Crystal record: Mo2CuIr (P-6m2)

This crystal was built from Mo2RuIr (P-6m2; itself made from Ru by substitution) by replacing Ru by Cu.

PBEsol: plane-wave DFT (VASP), gave the structure
PET-OMAD-S: machine-learned potential, relaxed for itself

Computing times, on virtual CPUs of a shared Intel Xeon server
Method | k-points | One run
PBEsol (VASP) | 16×16×5 | 71 s on 1 CPU
LAK (VASP) | 16×16×5 | 8.2 min on 1 CPU
PET-OMAD-S | n/a | under 1 s on 1 CPU
One run is the wall time to compute the 4-atom cell from scratch, at fixed geometry with those k-points, plus any analysis of its bands, orbitals and charges, which differs between methods.

The thermal expansion is from quasi-harmonic theory to first order, for the perfect crystal. Against 85 measured crystals, PBEsol's mean coefficient was typically 8% off in insulators and 12% in metals, mostly too low, and one time in ten a quarter off or more. The phonons were computed in supercells, with k-meshes of their own and a smearing of 0.3 eV. The learned potential's expansion is only a rough guide: typically 10% off PBEsol's, and at times a third or more. A metal's electrons add a small part, which the learned potential leaves out. Against 17 measured crystals, PBEsol was typically 15% off along one axis, and one time in ten a third off or more. The c axis is each cell's own axis of highest symmetry.

The crystal is hexagonal (P-6m2). Its primitive cell in extended XYZ format, in Å:
4
Lattice="2.7233 0 0 -1.3616 2.3584 0 0 0 8.8656" pbc="T T T"
Mo 0 1.572 2.218
Mo 0 1.572 6.648
Cu 0 0 4.433
Ir 0 0 0

At 0 K, PBEsol finds no imaginary vibration at the zone centre. In PBEsol it is unstable against its elements.

Formation energy (eV/atom): PBEsol gives 0.102, PET-OMAD-S gives 0.079
Volume per atom (Å³): PBEsol gives 14.23, PET-OMAD-S gives 14.15
Mean linear thermal expansion coefficient at 300 K (10⁻⁶/K): PBEsol gives 7.70, PET-OMAD-S gives 8.91
Thermal expansion coefficient across the c axis at 300 K (10⁻⁶/K): PBEsol gives 6.35, PET-OMAD-S gives 12.11

It has no band gap in PBEsol. Local-orbital vdW-DF2 in the program SIESTA disagrees on the volume per atom, giving 15.76 Å³.